Relaxed structures: Co2SSe

In Co2SSe, every Co atom was replaced by Ni, Cu or Zn. Each began in the structure of Co2SSe, and the atoms and the lattice relaxed within its symmetry.

Cu2SSe (P3m1), unstable to distortion according to a learned potential, relaxed in rev-vdW-DF2 (VASP):
{"group": "P3m1", "cell": {"a": 3.874, "c": 16.997}, "sites": [["Cu", "1a", 0, 0, 0.2538], ["Cu", "1a", 0, 0, 0.6173], ["Cu", "1a", 0, 0, 0.8881], ["Cu", "1c", "2/3", "1/3", 0.1053], ["Cu", "1c", "2/3", "1/3", 0.379], ["Cu", "1c", "2/3", "1/3", 0.7555], ["S", "1a", 0, 0, 0.7529], ["S", "1b", "1/3", "2/3", 0.0698], ["S", "1c", "2/3", "1/3", 0.2439], ["Se", "1b", "1/3", "2/3", 0.4283], ["Se", "1b", "1/3", "2/3", 0.5703], ["Se", "1b", "1/3", "2/3", 0.9358]]}

Zn2SSe (P3m1), unstable to distortion according to a learned potential, relaxed in rev-vdW-DF2 (VASP):
{"group": "P3m1", "cell": {"a": 3.952, "c": 21.123}, "sites": [["S", "1a", 0, 0, 0.7572], ["S", "1b", "1/3", "2/3", 0.1011], ["S", "1c", "2/3", "1/3", 0.2545], ["Se", "1b", "1/3", "2/3", 0.4137], ["Se", "1b", "1/3", "2/3", 0.5929], ["Se", "1b", "1/3", "2/3", 0.9162], ["Zn", "1a", 0, 0, 0.2471], ["Zn", "1a", 0, 0, 0.6232], ["Zn", "1a", 0, 0, 0.8843], ["Zn", "1c", "2/3", "1/3", 0.0901], ["Zn", "1c", "2/3", "1/3", 0.3809], ["Zn", "1c", "2/3", "1/3", 0.7388]]}
